Crystal record: Ba2Mg6SnSi2 (Cm)

This crystal was derived from Ba2Mg6Ge3 (P-62m) by replacing 66.7% of the Ge by Si in an ordered pattern, then rearranging the Si and Ge atoms into a pattern of space group Cm, then replacing Ge by Sn.

Method
We optimised the atoms and lattice with plane-wave r2SCAN in VASP, keeping the symmetry. For comparison we relaxed it with PBEsol (VASP) and the machine-learned potential SevenNet-l3i5.

Computing times, on virtual CPUs of a shared Intel Xeon server
Method | k-points | One run
r2SCAN (VASP) | 4×4×4 | 7.1 min on 16 CPUs
PBEsol (VASP) | 4×4×4 | 2.8 min on 8 CPUs
v2-sregTM (VASP) | 4×4×4 | 6.1 min on 8 CPUs
SevenNet-l3i5 | n/a | 1.1 s on 1 CPU
One run is the wall time to compute the 22-atom cell from scratch, at fixed geometry with those k-points, plus any analysis of its bands, orbitals and charges, which differs between methods.

The density of states is a broadened average over interpolated bands, and can be 20% or more from the value at the Fermi level itself.

Properties
Formation energy (eV/atom): r2SCAN gives −0.318, PBEsol gives −0.293, SevenNet-l3i5 gives −0.263
Volume per atom (Å³): r2SCAN gives 27.13, PBEsol gives 26.39, SevenNet-l3i5 gives 27.80
Bulk modulus (GPa): SevenNet-l3i5 gives 36
Density of states within 0.4 eV of E_F (states/eV per atom): r2SCAN gives 0.35, PBEsol gives 0.40

It has no band gap in r2SCAN, and the states at the Fermi level are mainly Si p, Mg p and Sn p.

Stability
At 0 K, SevenNet-l3i5 finds no imaginary vibration in a supercell of 44 atoms.

Structure
The crystal is monoclinic, Cm (No. 8), with a = 17.141 Å, b = 9.375 Å, c = 8.576 Å, β = 120.0°. Its sites are Mg 4b (0.1476, 0.251, 0.794), 4b (0.2495, 0.259, 0.198), 4b (0.3491, 0.242, 0.000), 2a (0.4039, 0, 0.299), 2a (0.8998, 0, 0.309), 2a (0.7456, 0, 0.695), 2a (0.2489, 0, 0.717), 2a (0.1062, 0, 0.990), 2a (0.6007, 0, 0.998); Si 2a (0.5683, 0, 0.636), 2a (0.0675, 0, 0.635), 2a (0.7492, 0, 0.363), 2a (0.4331, 0, 0.003); Sn 2a (0.2509, 0, 0.371), 2a (0.9351, 0, 0.001); Ba 4b (0.4176, 0.249, 0.667), 4b (0.0834, 0.255, 0.335).